Relaxed structures: Ta3Nb4Fe

In Ta3Nb4Fe, the spins of the Fe atoms were started parallel, alternating in sign from one plane of Fe to the next, or absent. The atoms, the lattice and the sizes of the moments relaxed in each state.

Ta3Nb4Fe (P4/mmm), spins alternating (001) planes, relaxed in PBEsol (VASP) (doubtful: differences from other cells or methods may come from unequal k-meshes, smearings or other settings):
{"group": "P4/mmm", "cell": {"a": 3.211, "c": 12.912}, "sites": [["Fe", "1b", 0, 0, 0.5], ["Nb", "2h", 0.5, 0.5, 0.1307], ["Nb", "2h", 0.5, 0.5, 0.3873], ["Ta", "1a", 0, 0, 0], ["Ta", "2g", 0, 0, 0.2573]]}

Ta3Nb4Fe (started in P4/mmm), spins alternating (100) planes, relaxed in PBEsol (VASP) (doubtful: differences from other cells or methods may come from unequal k-meshes, smearings or other settings):
{"group": "Pmmm", "cell": {"a": 3.207, "b": 3.211, "c": 12.92}, "sites": [["Fe", "1c", 0, 0, 0.5], ["Nb", "2t", 0.5, 0.5, 0.1309], ["Nb", "2t", 0.5, 0.5, 0.3874], ["Ta", "1a", 0, 0, 0], ["Ta", "2q", 0, 0, 0.2573]]}

Ta3Nb4Fe (P4/mmm), spins alternating (110) planes, relaxed in PBEsol (VASP) (doubtful: differences from other cells or methods may come from unequal k-meshes, smearings or other settings):
{"group": "P4/mmm", "cell": {"a": 3.209, "c": 12.908}, "sites": [["Fe", "1b", 0, 0, 0.5], ["Nb", "2h", 0.5, 0.5, 0.1307], ["Nb", "2h", 0.5, 0.5, 0.3875], ["Ta", "1a", 0, 0, 0], ["Ta", "2g", 0, 0, 0.2576]]}

Ta3Nb4Fe (P4/mmm), no spin, relaxed in PBEsol (VASP):
{"group": "P4/mmm", "cell": {"a": 3.206, "c": 12.913}, "sites": [["Fe", "1b", 0, 0, 0.5], ["Nb", "2h", 0.5, 0.5, 0.1309], ["Nb", "2h", 0.5, 0.5, 0.3876], ["Ta", "1a", 0, 0, 0], ["Ta", "2g", 0, 0, 0.2576]]}
